Computed properties of MgScCuZn (F-43m)

The starting structure is a calculated one from the Alexandria database (agm001341767).

Method
We optimised the atoms and lattice with plane-wave r2SCAN in our DFT code, keeping the symmetry. For comparison we relaxed it with PBEsol (our DFT code).

Computing times, on virtual CPUs of a shared AMD EPYC server
Method | k-points | One run
r2SCAN (our DFT code) | 11×11×11 | 27 s on 1 CPU
PBEsol (our DFT code) | 11×11×11 | 21 s on 1 CPU
SCAN (VASP) | 11×11×11 | not given
HSE06 (our DFT code) | 9×9×9 | 45 s on 4 CPUs
N12-SX (VASP) | 10×10×10 | not given
One run is the wall time to compute the 4-atom cell from scratch, at fixed geometry with those k-points, plus any analysis of its bands, orbitals and charges, which differs between methods. N12-SX (VASP) takes its exact exchange from every second k-point along each axis.

The plasma energy is the unscreened one, from the bands' slopes on the Fermi surface, which was sampled on a fine grid of its own, and not on the k-mesh. It is not the plasmon's energy, which is shifted by transitions between bands. Among metals that have been measured, Drude fits to optical data mostly come within 10% of such values for simple and noble metals. They are up to about 40% lower for transition metals and their compounds, and lower still for strongly correlated ones. The resistivity is only the part that phonons cause in a perfect, ordered crystal, by the Boltzmann equation with harmonic phonons and no thermal expansion. ABINIT's is scaled to our DFT code's PBEsol plasma energy. In tests, half of 74 compounds measured 1.1 to 2 times r2SCAN's value, or 1.2 to 2.1 times PBEsol's, in part from their defects. A quarter measured more, carbides often several times as much, and a few about a third less than was computed.

Structure
The crystal is cubic (F-43m). Its primitive cell in fractional coordinates:
a, b, c = 4.552, 4.552, 4.552 Å; α, β, γ = 60°, 60°, 60°
Mg 0.5 0.5 0.5
Sc 0 0 0
Cu 0.75 0.75 0.75
Zn 0.25 0.25 0.25

Properties
Method | Formation energy (eV/atom) | Volume per atom (Å³) | Resistivity from phonons at 300 K (mean over directions), in μΩ cm | Drude plasma energy (mean over directions), in eV
r2SCAN | −0.274 | 16.67 | 14.7 | 5.39
PBEsol | −0.259 | 16.34 | 14.5 | 5.23

It has no band gap in r2SCAN. It has none in HSE06 or N12-SX either.

Stability
At 0 K, r2SCAN finds no imaginary vibration in a supercell of 256 atoms.